Relaxed structures: CdZn4S2Se3

In CdZn4S2Se3, one S atom in 6 (next to 4 Zn) was replaced by F or I. All runs used one cell of 30 atoms, in which the atoms and the lattice relaxed.

CdZn4S2Se3 (Imm2), relaxed in PBE0:
{"group": "Imm2", "cell": {"a": 3.994, "b": 4.01, "c": 28.513}, "sites": [["Cd", "2a", 0, 0, 0.5041], ["S", "2b", 0, 0.5, 0.5585], ["S", "2b", 0, 0.5, 0.7489], ["Se", "2b", 0, 0.5, 0.1536], ["Se", "2b", 0, 0.5, 0.3443], ["Se", "2b", 0, 0.5, 0.9445], ["Zn", "2a", 0, 0, 0.1036], ["Zn", "2a", 0, 0, 0.2942], ["Zn", "2a", 0, 0, 0.7038], ["Zn", "2a", 0, 0, 0.8946]]}

F substituting for S (next to 4 Zn) in CdZn4S2Se3 (Imm2), 1 in 6, spin-polarized, relaxed in r2SCAN:
30
Lattice="4.0902 4.0667 0.0013 3.8499 -7.8911 -0.0372 -2.0049 -2.0789 -13.9718" pbc="T T T"
Cd 3.83 -7.923 -13.898
Cd -0.026 -4.091 -13.864
Cd 3.95 -3.973 -13.886
S 2.024 -0.018 -12.36
S 1.844 -7.985 -12.314
S 1.975 -4.052 -12.296
Zn 5.88 -5.939 -11.094
Zn 2 -2.011 -11.111
Zn 1.938 -6.031 -10.976
Se -0.008 -2.044 -9.729
Se 3.969 -6.083 -9.569
Se 3.952 -1.941 -9.633
Zn 3.942 -3.996 -8.306
Zn 4.109 0.095 -8.289
Zn 0.084 -0.257 -8.062
S 1.962 -3.99 -7.043
S 5.92 -3.879 -7.044
F 2.625 0.573 -7.008
Zn 1.746 -1.874 -6.002
Zn 1.84 -5.966 -5.78
Zn 5.962 -5.82 -5.791
Se 3.908 -5.962 -4.462
Se 3.827 -1.868 -4.531
Se 4.052 2.07 -4.325
Zn 3.881 -3.89 -3.119
Zn 3.837 -7.895 -2.959
Zn 3.98 0.023 -2.987
Se 5.865 -3.858 -1.652
Se 1.924 -3.982 -1.635
Se 1.998 0.02 -1.547

F substituting for S (next to 4 Zn) in CdZn4S2Se3 (Imm2), 1 in 6, spin-polarized, relaxed in PBEsol:
30
Lattice="4.043 4.016 0.0031 3.8718 -7.8596 -0.0281 -1.9961 -2.0449 -13.9067" pbc="T T T"
Cd 3.849 -7.888 -13.82
Cd -0.023 -4.04 -13.796
Cd 3.936 -3.956 -13.809
S 1.871 -7.932 -12.261
S 1.999 -0.022 -12.297
S 1.965 -4.013 -12.248
Zn 1.979 -2 -11.051
Zn 1.937 -5.981 -10.951
Zn 2.007 1.942 -11.015
Se -0.014 -2.022 -9.656
Se 3.955 -6.026 -9.552
Se 3.932 -1.943 -9.595
Zn 3.926 -3.972 -8.262
Zn 4.056 0.061 -8.228
Zn 0.049 -0.183 -8.071
S 1.961 -3.964 -7.001
S 5.896 -3.89 -7.006
F 2.507 0.436 -6.954
Zn 1.819 -1.874 -5.93
Zn 1.873 -5.936 -5.747
Zn 2.07 2.025 -5.74
Se 3.847 -1.885 -4.471
Se 3.916 -5.937 -4.422
Se 4.02 2.037 -4.332
Zn 3.892 -3.893 -3.068
Zn 3.966 0.021 -2.962
Zn 3.858 -7.869 -2.941
Se 1.936 -3.958 -1.61
Se 5.865 -3.869 -1.62
Se 1.987 0.013 -1.544

F substituting for S (next to 4 Zn) in CdZn4S2Se3 (Imm2), 1 in 6, spin-polarized, relaxed in HSE06:
30
Lattice="4.1135 4.0934 0.0004 3.8782 -7.9494 -0.0304 -2.0223 -2.0833 -14.0482" pbc="T T T"
Cd 3.855 -7.978 -13.969
Cd 3.969 -3.994 -13.959
Cd -0.036 -4.107 -13.94
S 1.854 -8.034 -12.398
S 1.979 -4.068 -12.386
S 2.029 -0.014 -12.445
Zn 5.911 -5.977 -11.166
Zn 2.012 -2.017 -11.181
Zn 1.941 -6.061 -11.053
Se -0.016 -2.052 -9.806
Se 3.975 -1.945 -9.691
Se 3.982 -6.111 -9.639
Zn 3.963 -4.015 -8.358
Zn 4.131 0.116 -8.34
Zn 0.048 -0.251 -8.142
S 1.973 -4.029 -7.081
S 5.947 -3.902 -7.079
F 2.675 0.629 -7.053
Zn 1.758 -1.938 -5.986
Zn 1.858 -6.01 -5.799
Zn 2.135 2.097 -5.783
Se 3.939 -6.002 -4.472
Se 3.864 -1.894 -4.526
Se 4.067 2.078 -4.32
Zn 3.914 -3.927 -3.107
Zn 3.866 -7.947 -2.959
Zn 4.002 0.016 -2.98
Se 1.938 -4.013 -1.619
Se 5.911 -3.893 -1.632
Se 2.006 0.017 -1.537

F substituting for S (next to 4 Zn) in CdZn4S2Se3 (Imm2), 1 in 6, spin-polarized, relaxed in PBE0:
30
Lattice="4.1085 4.0886 0.0004 3.8769 -7.9436 -0.0299 -2.0205 -2.0802 -14.0377" pbc="T T T"
Cd 3.855 -7.971 -13.957
Cd -0.035 -4.102 -13.93
Cd 3.966 -3.991 -13.947
S 1.855 -8.027 -12.388
S 1.978 -4.064 -12.375
S 2.027 -0.013 -12.435
Zn 5.909 -5.972 -11.157
Zn 2.01 -2.015 -11.172
Zn 1.939 -6.056 -11.046
Se -0.015 -2.049 -9.795
Se 3.971 -1.944 -9.685
Se 3.979 -6.104 -9.634
Zn 3.96 -4.011 -8.351
Zn 4.125 0.113 -8.333
Zn 0.049 -0.243 -8.138
S 1.972 -4.026 -7.076
S 5.943 -3.901 -7.073
F 2.661 0.623 -7.051
Zn 1.763 -1.939 -5.979
Zn 1.859 -6.006 -5.794
Zn 2.13 2.092 -5.78
Se 3.937 -5.998 -4.467
Se 3.862 -1.894 -4.52
Se 4.063 2.075 -4.32
Zn 3.911 -3.925 -3.102
Zn 3.865 -7.942 -2.957
Zn 3.998 0.018 -2.978
Se 1.936 -4.009 -1.617
Se 5.907 -3.891 -1.63
Se 2.004 0.017 -1.536

I substituting for S (next to 4 Zn) in CdZn4S2Se3 (Imm2), 1 in 6, relaxed in r2SCAN:
30
Lattice="4.0594 4.0354 0 4.0625 -8.0738 0 -2.0297 -2.0177 -14.4037" pbc="T T T"
Cd 4.053 -8.06 -14.28
Cd 0.011 -4.05 -14.28
Cd 4.061 -4.037 -14.276
S 2.034 -8.085 -12.71
S 2.029 -4.025 -12.71
S 2.03 -0.001 -12.733
Zn 2.032 -6.055 -11.511
Zn 2.054 -1.993 -11.499
Zn 2.007 1.992 -11.499
Se 0.001 -2.018 -10.064
Se 4.041 -6.021 -10.031
Se 4.081 -2.054 -10.031
Zn 3.736 -8.063 -8.777
Zn 0.327 -4.047 -8.777
Zn 4.061 -4.037 -8.558
S 2.084 -4.087 -7.235
S 6.039 -3.988 -7.235
I 2.03 -0.001 -7.236
Zn 2.032 -6.055 -5.904
Zn 6.081 -5.732 -5.68
Zn 2.042 -2.343 -5.68
Se 4.026 -6.036 -4.44
Se 4.096 -2.039 -4.44
Se 4.06 2.017 -4.405
Zn 4.061 -4.037 -2.952
Zn 0.025 0.023 -2.963
Zn 4.036 -0.024 -2.963
Se 2.021 -4.039 -1.606
Se 6.102 -4.036 -1.606
Se 2.03 -0.001 -1.581

I substituting for S (next to 4 Zn) in CdZn4S2Se3 (Imm2), 1 in 6, relaxed in PBEsol:
30
Lattice="4.0347 4.007 0 4.0388 -8.0181 0 -2.0173 -2.0035 -14.2855" pbc="T T T"
Cd 4.029 -8.005 -14.159
Cd 0.011 -4.021 -14.159
Cd 4.037 -4.01 -14.157
S 2.022 -8.029 -12.616
S 2.018 -3.998 -12.616
S 2.018 -0.001 -12.638
Zn 2.02 -6.013 -11.419
Zn 2.041 -1.98 -11.408
Zn 1.995 1.978 -11.408
Se 4.019 -5.978 -9.957
Se 0.001 -2.004 -9.99
Se 4.055 -2.042 -9.957
Zn 3.724 -8.007 -8.697
Zn 0.316 -4.02 -8.697
Zn 4.037 -4.01 -8.487
S 2.073 -4.058 -7.177
S 6.002 -3.961 -7.177
I 2.018 -0.001 -7.181
Zn 2.02 -6.013 -5.857
Zn 6.044 -5.705 -5.641
Zn 2.031 -2.315 -5.641
Se 4 -5.997 -4.398
Se 4.074 -2.022 -4.398
Se 4.035 2.003 -4.364
Zn 4.037 -4.01 -2.926
Zn 0.024 0.022 -2.933
Zn 4.012 -0.023 -2.933
Se 2.009 -4.011 -1.582
Se 6.065 -4.009 -1.582
Se 2.018 -0.001 -1.558
